Relaxed structures: Ir2PdNiSi4

Shear strain was applied to Ir2PdNiSi4 between [100] and [010]. The strain is the decrease of the right angle between them, in hundredths of a radian. Indices refer to the conventional cell of the ordered crystal (Pm). Only the atoms relaxed in the strained cells.

Ir2PdNiSi4 (Pm), +1.5% shear strain between [100] and [010], relaxed in PBE:
8
Lattice="5.3715 0.0403 -0.0001 -0.0262 -3.4978 0 0.0454 0.0003 -6.0691" pbc="T T T"
Si 1.798 -1.731 -5.624
Pd 0.06 -0.001 -4.922
Ir 2.729 0.017 -4.222
Si 4.371 -1.721 -3.473
Si 0.986 -3.482 -2.501
Ir 2.67 -1.731 -1.795
Ni 5.354 -1.696 -1.265
Si 3.621 0.014 -0.476

Ir2PdNiSi4 (Pm), +3% shear strain between [100] and [010], relaxed in PBE:
8
Lattice="5.3715 0.0806 -0.0001 -0.0525 -3.4978 0 0.0454 0.0007 -6.0691" pbc="T T T"
Si 1.785 -1.714 -5.625
Pd 0.059 -0.002 -4.922
Ir 2.728 0.035 -4.222
Si 4.358 -1.693 -3.472
Si 0.96 -3.466 -2.501
Ir 2.657 -1.714 -1.796
Ni 5.342 -1.643 -1.265
Si 3.619 0.028 -0.475

Ir2PdNiSi4 (Pm), +4.5% shear strain between [100] and [010], relaxed in PBE:
8
Lattice="5.3715 0.1209 -0.0001 -0.0787 -3.4978 0 0.0454 0.001 -6.0691" pbc="T T T"
Si 1.774 -1.696 -5.625
Pd 0.057 -0.003 -4.923
Ir 2.727 0.052 -4.222
Si 4.346 -1.664 -3.47
Si 0.934 -3.45 -2.501
Ir 2.645 -1.696 -1.796
Ni 5.332 -1.59 -1.265
Si 3.615 0.041 -0.473
